Crystal record: Nb3CrC4 (Pm-3m)

This crystal was built from NbC (Fm-3m) by replacing 25% of the Nb by Cr in an ordered pattern.

r2SCAN: meta-GGA DFT (our DFT code), gave the structure
HSE06: hybrid DFT (our DFT code), relaxed for itself
PBEsol: plane-wave DFT (our DFT code), relaxed for itself

Computing times, on virtual CPUs of a shared AMD EPYC server
Method | k-points | One run
r2SCAN (our DFT code) | 9×9×9 | 30 s on 1 CPU
r2SCAN (VASP) | 9×9×9 | not given
PBEsol (our DFT code) | 9×9×9 | 38 s on 1 CPU
r2SCAN+SOC (VASP) | 9×9×9 | not given
HSE06 (our DFT code) | 7×7×7 | 29 s on 6 CPUs
HISS (our DFT code) | 7×7×7 | 34 s on 6 CPUs
RPA@PBEsol (VASP) | n/a | not given
PBEsol+DMFT (w2dynamics) | 14×14×14 | not given
One run is the wall time to compute the 8-atom cell from scratch, at fixed geometry with those k-points, plus any analysis of its bands, orbitals and charges, which differs between methods. The RPA's time for a cell covers about twenty starts of its program, on the primitive cell and several k-meshes, which count as one run. DMFT's k-points and times are for primitive cells, which can have fewer atoms, and one run covers its bands and all the iterations of its loop.

r2SCAN tends to overstate a metal's moments. The formation energy's elemental references include diamond-cubic C. HSE06 tends to make a metal's bands too wide and its moments too large, so a GGA is often nearer to measurement. The density of states is a broadened average over interpolated bands, and can be 20% or more from the value at the Fermi level itself. Bulk Nb3CrC4 was computed with parallel spins. At its relaxed geometry under PBEsol, the lower of two antiparallel starts ends about 40 meV per magnetic atom higher, and no other order was tried. That test may not hold for r2SCAN, which finds much larger moments.

The crystal is cubic (Pm-3m). Its primitive cell in extended XYZ format, in Å:
8
Lattice="0 -4.4296 0 -4.4296 0 0 0 0 -4.4296" pbc="T T T"
C -2.215 -2.215 -2.215
C 0 -2.215 0
C -2.215 0 0
C 0 0 -2.215
Cr 0 0 0
Nb -2.215 0 -2.215
Nb 0 -2.215 -2.215
Nb -2.215 -2.215 0

At 0 K, r2SCAN finds no imaginary vibration at the zone centre. The RPA's numerical error is about 5 meV per atom in a crystal with a clear gap and 15 in one without (40 in a magnetic metal), or at times three times that, so it doesn't resolve smaller differences. Its formation energies count from magnetic elements whose own energies can be 0.1 to 0.2 eV per atom off. In RPA@PBEsol (VASP), at the r2SCAN geometry and so with some strain energy, this crystal's formation energy from the elements is −0.414 eV/atom, and its energy of mixing from NbC and CrC in the Fm-3m structure is 48.1 meV/atom.

Property | r2SCAN | HSE06 | PBEsol
Formation energy (eV/atom) | −0.493 | −0.457 | −0.387
Spin moment per atom (μB) | 0.29 | 0.29 | 0.26
Volume per atom (Å³) | 10.86 | 10.71 | 10.55
Bulk modulus (GPa) | n/a | 307 | 304
Density of states within 0.4 eV of E_F (states/eV per atom) | 0.31 | 0.24 | 0.42

It has no band gap in r2SCAN, and the states at the Fermi level are mainly Nb d, C p and Cr d. It has none in HSE06 or HISS either. Dynamical mean-field theory (PBEsol+DMFT in w2dynamics; U = 4.5 eV and J = 0.7 eV on Cr d; U = 3 eV and J = 0.48 eV on Nb d) describes the paramagnet at 600 K. Such results depend on U and J. The paramagnet is a bad metal, in which d electrons of Cr scatter too strongly to form quasiparticles, so it has no mass enhancement. It has unscreened d moments of up to 1.7 μB.